Relaxed structures: H2InCrO4

In H2InCrO4, every Cr atom was replaced by Ti or Fe. Each began in the structure of H2InCrO4, and the atoms and the lattice relaxed within its symmetry.

H2InFeO4 (Pm), spin-polarized, not the ground state, relaxed in PBE (VASP):
{"group": "Pm", "cell": {"a": 4.602, "b": 3.193, "c": 5.219, "beta": 90.09}, "sites": [["Fe", "1a", 0.7126, 0, 0.0208], ["H", "1a", 0.8107, 0, 0.54], ["H", "1b", 0.1798, 0.5, 0.0318], ["In", "1b", 0.2705, 0.5, 0.5129], ["O", "1a", 0.5338, 0, 0.3578], ["O", "1a", 0.9842, 0, 0.6631], ["O", "1b", 0.0053, 0.5, 0.1483], ["O", "1b", 0.5031, 0.5, 0.8793]]}

H2InTiO4 (Pm), held on the lattice of H2InCrO4, spin-polarized, relaxed in PBE (VASP):
{"group": "Pm", "cell": {"a": 4.499, "b": 3.164, "c": 5.149, "beta": 90.45}, "sites": [["H", "1a", 0.7899, 0, 0.4655], ["H", "1b", 0.2047, 0.5, 0.9681], ["In", "1b", 0.2649, 0.5, 0.4838], ["O", "1a", 0.5361, 0, 0.638], ["O", "1a", 0.9689, 0, 0.3352], ["O", "1b", 0.0131, 0.5, 0.8552], ["O", "1b", 0.4934, 0.5, 0.1181], ["Ti", "1a", 0.7289, 0, 0.982]]}
